Sn5Ge3Si4 (P3m1)

The starting structure is that of Si (P6_3/mmc), with 5/12 of the Si replaced by Sn and 1/4 of the Si replaced by Ge in one ordered arrangement.

Method
We optimised the atoms and lattice with plane-wave PBEsol in GPAW, keeping the symmetry. For comparison we relaxed it with the machine-learned potential PET-OMat-S.

Computing times, on virtual CPUs of a shared server
Method | k-points | One run
PBEsol (GPAW) | 7×7×1 | 2.4 min on 2 CPUs
HSEsol (VASP) | 4×4×1 | not given
PET-OMat-S | n/a | under 1 s on 1 CPU
One run is the wall time to compute the 12-atom cell from scratch, at fixed geometry with those k-points, plus any analysis of its bands, orbitals and charges, which differs between methods.

Structure
The crystal is trigonal (P3m1). Its primitive cell in POSCAR format:
Sn5Ge3Si4
1.0
3.615 0 -2.0871
-3.615 0 -2.0871
0 21.0041 0
Si Ge Sn
4 3 5
Direct
0.6667 0.3333 0.3732
0.6667 0.3333 0.4854
0.6667 0.3333 0.8075
0 0 0.9569
0 0 0.6557
0.6667 0.3333 0.6918
0 0 0.841
0.6667 0.3333 0.9993
0 0 0.1965
0.6667 0.3333 0.1335
0 0 0.3301
0 0 0.5292

Properties
Property | Method and value
Formation energy (eV/atom) | PBEsol gives 0.131, PET-OMat-S gives 0.130
Volume per atom (Å³) | PBEsol gives 26.41, PET-OMat-S gives 27.60
Bulk modulus (GPa) | PET-OMat-S gives 50

It has no band gap in PBEsol.

Stability
At 0 K, PET-OMat-S finds no imaginary vibration in a supercell of 48 atoms. In PBEsol it is unstable against its elements.